Relaxed structures: Rb2NaTa3O9

In Rb2NaTa3O9, every O atom was replaced by S or Se. Each began in the structure of Rb2NaTa3O9, and the atoms and the lattice relaxed within its symmetry.

Rb2NaTa3O9 (P-3m1), relaxed in r2SCAN (VASP):
{"group": "P-3m1", "cell": {"a": 5.674, "c": 6.936}, "sites": [["Na", "1b", 0, 0, 0.5], ["O", "3f", 0, 0.5, 0.5], ["O", "6i", 0.1651, 0.3302, 0.8295], ["Rb", "2d", "1/3", "2/3", 0.1656], ["Ta", "1a", 0, 0, 0], ["Ta", "2d", "1/3", "2/3", 0.6648]]}

Rb2NaTa3S9 (P-3m1), unstable to distortion according to a learned potential, relaxed in PBEsol (Quantum ESPRESSO):
{"group": "P-3m1", "cell": {"a": 6.803, "c": 8.336}, "sites": [["Na", "1b", 0, 0, 0.5], ["Rb", "2d", "1/3", "2/3", 0.1659], ["S", "3f", 0, 0.5, 0.5], ["S", "6i", 0.1658, 0.3316, 0.8313], ["Ta", "1a", 0, 0, 0], ["Ta", "2d", "1/3", "2/3", 0.6661]]}

Rb2NaTa3Se9 (P-3m1), unstable to distortion according to a learned potential, relaxed in PBEsol (Quantum ESPRESSO):
{"group": "P-3m1", "cell": {"a": 7.139, "c": 8.736}, "sites": [["Na", "1b", 0, 0, 0.5], ["Rb", "2d", "1/3", "2/3", 0.1658], ["Se", "3f", 0, 0.5, 0.5], ["Se", "6i", 0.1658, 0.3315, 0.8313], ["Ta", "1a", 0, 0, 0], ["Ta", "2d", "1/3", "2/3", 0.6664]]}
